Relaxed structures: WS3

A uniaxial stress strained WS3 along [111]. Positive strain is tensile. The atoms and the rest of the lattice relaxed, so that the only stress is the imposed one.

WS3 (Pm-3m), relaxed in TM (VASP):
{"group": "Pm-3m", "cell": {"a": 4.664}, "sites": [["S", "3d", 0, 0, 0.5], ["W", "1a", 0, 0, 0]]}

WS3 (Pm-3m), relaxed in rSCAN (GPAW):
{"group": "Pm-3m", "cell": {"a": 4.662}, "sites": [["S", "3d", 0, 0, 0.5], ["W", "1a", 0, 0, 0]]}

WS3 (Pm-3m), -0.5% uniaxial strain along [111], relaxed in r2SCAN (VASP) (doubtful: the k-mesh, or the interpolation on it, may be too coarse):
{"group": "R-3m", "cell": {"a": 6.611, "c": 8.041}, "sites": [["S", "9d", 0, 0.5, 0.5], ["W", "3a", 0, 0, 0]]}

WS3 (Pm-3m), -0.5% uniaxial strain along [111], relaxed in PBEsol (Quantum ESPRESSO) (doubtful: the k-mesh, or the interpolation on it, may be too coarse):
{"group": "R-3m", "cell": {"a": 6.579, "c": 8.001}, "sites": [["S", "9d", 0, 0.5, 0.5], ["W", "3a", 0, 0, 0]]}

WS3 (Pm-3m), -0.5% uniaxial strain along [111], relaxed in TM (VASP) (doubtful: the k-mesh, or the interpolation on it, may be too coarse):
{"group": "R-3m", "cell": {"a": 6.608, "c": 8.037}, "sites": [["S", "9d", 0, 0.5, 0.5], ["W", "3a", 0, 0, 0]]}

WS3 (Pm-3m), -0.5% uniaxial strain along [111], relaxed in rSCAN (GPAW) (doubtful: the k-mesh, or the interpolation on it, may be too coarse):
{"group": "R-3m", "cell": {"a": 6.606, "c": 8.035}, "sites": [["S", "9d", 0, 0.5, 0.5], ["W", "3a", 0, 0, 0]]}

WS3 (Pm-3m), -0.5% uniaxial strain along [111], relaxed in LDA (SIESTA) (doubtful: the k-mesh, or the interpolation on it, may be too coarse):
{"group": "R-3m", "cell": {"a": 6.545, "c": 7.96}, "sites": [["S", "9d", 0, 0.5, 0.5], ["W", "3a", 0, 0, 0]]}

WS3 (Pm-3m), +0.5% uniaxial strain along [111], relaxed in r2SCAN (VASP) (doubtful: the k-mesh, or the interpolation on it, may be too coarse):
{"group": "R-3m", "cell": {"a": 6.587, "c": 8.122}, "sites": [["S", "9d", 0, 0.5, 0.5], ["W", "3a", 0, 0, 0]]}

WS3 (Pm-3m), +0.5% uniaxial strain along [111], relaxed in PBEsol (Quantum ESPRESSO) (doubtful: the k-mesh, or the interpolation on it, may be too coarse):
{"group": "R-3m", "cell": {"a": 6.553, "c": 8.082}, "sites": [["S", "9d", 0, 0.5, 0.5], ["W", "3a", 0, 0, 0]]}

WS3 (Pm-3m), +0.5% uniaxial strain along [111], relaxed in TM (VASP) (doubtful: the k-mesh, or the interpolation on it, may be too coarse):
{"group": "R-3m", "cell": {"a": 6.583, "c": 8.118}, "sites": [["S", "9d", 0, 0.5, 0.5], ["W", "3a", 0, 0, 0]]}

WS3 (Pm-3m), +0.5% uniaxial strain along [111], relaxed in LDA (SIESTA) (doubtful: the k-mesh, or the interpolation on it, may be too coarse):
{"group": "R-3m", "cell": {"a": 6.519, "c": 8.04}, "sites": [["S", "9d", 0, 0.5, 0.5], ["W", "3a", 0, 0, 0]]}

WS3 (Pm-3m), +1% uniaxial strain along [111], relaxed in r2SCAN (VASP) (doubtful: the k-mesh, or the interpolation on it, may be too coarse):
{"group": "R-3m", "cell": {"a": 6.575, "c": 8.163}, "sites": [["S", "9d", 0, 0.5, 0.5], ["W", "3a", 0, 0, 0]]}

WS3 (Pm-3m), +1% uniaxial strain along [111], relaxed in PBEsol (Quantum ESPRESSO) (doubtful: the k-mesh, or the interpolation on it, may be too coarse):
{"group": "R-3m", "cell": {"a": 6.54, "c": 8.122}, "sites": [["S", "9d", 0, 0.5, 0.5], ["W", "3a", 0, 0, 0]]}

WS3 (Pm-3m), +1% uniaxial strain along [111], relaxed in LDA (GPAW) (doubtful: the k-mesh, or the interpolation on it, may be too coarse):
{"group": "R-3m", "cell": {"a": 6.493, "c": 8.063}, "sites": [["S", "9d", 0, 0.5, 0.5], ["W", "3a", 0, 0, 0]]}

WS3 (Pm-3m), +1% uniaxial strain along [111], relaxed in TM (VASP) (doubtful: the k-mesh, or the interpolation on it, may be too coarse):
{"group": "R-3m", "cell": {"a": 6.57, "c": 8.159}, "sites": [["S", "9d", 0, 0.5, 0.5], ["W", "3a", 0, 0, 0]]}

WS3 (Pm-3m), +1% uniaxial strain along [111], other dimensions held, relaxed in r2SCAN (VASP):
{"group": "R-3m", "cell": {"a": 6.599, "c": 8.163}, "sites": [["S", "9d", 0, 0.5, 0.5], ["W", "3a", 0, 0, 0]]}

WS3 (Pm-3m), +1% uniaxial strain along [111], other dimensions held, relaxed in PBEsol (Quantum ESPRESSO):
{"group": "R-3m", "cell": {"a": 6.566, "c": 8.122}, "sites": [["S", "9d", 0, 0.5, 0.5], ["W", "3a", 0, 0, 0]]}

WS3 (Pm-3m), +1% uniaxial strain along [111], other dimensions held, relaxed in TM (VASP):
{"group": "R-3m", "cell": {"a": 6.595, "c": 8.159}, "sites": [["S", "9d", 0, 0.5, 0.5], ["W", "3a", 0, 0, 0]]}

WS3 (Pm-3m), +1% uniaxial strain along [111], other dimensions held, relaxed in LDA (SIESTA):
{"group": "R-3m", "cell": {"a": 6.532, "c": 8.08}, "sites": [["S", "9d", 0, 0.5, 0.5], ["W", "3a", 0, 0, 0]]}
